Relaxed structures: AlBN2

In AlBN2, every N atom was replaced by P, As or Sb. Each began in the structure of AlBN2, and the atoms and the lattice relaxed within its symmetry.

AlBSb2 (Pmma), unstable to distortion according to a learned potential, relaxed in rev-vdW-DF2 (VASP):
{"group": "Pmma", "cell": {"a": 7.171, "b": 4.022, "c": 7.272}, "sites": [["Al", "2f", 0.25, 0.5, 0.4579], ["B", "2e", 0.25, 0, 0.9655], ["Sb", "2e", 0.25, 0, 0.6683], ["Sb", "2f", 0.25, 0.5, 0.1016]]}
